Relaxed structures: Zr2TiN3

The Ti and Zr atoms of Zr2TiN3 were arranged in different patterns on the sites that they share. All patterns used one cell of 12 atoms with 6 of these sites, and the atoms and the lattice relaxed.

Zr2TiN3 (C2/m), relaxed in PBEsol (Quantum ESPRESSO):
{"group": "C2/m", "cell": {"a": 5.45, "b": 3.15, "c": 7.675, "beta": 90.0}, "sites": [["N", "2b", 0, 0.5, 0], ["N", "4i", 0.1667, 0, 0.6518], ["Ti", "2d", 0, 0.5, 0.5], ["Zr", "4i", 0.1666, 0, 0.1751]]}
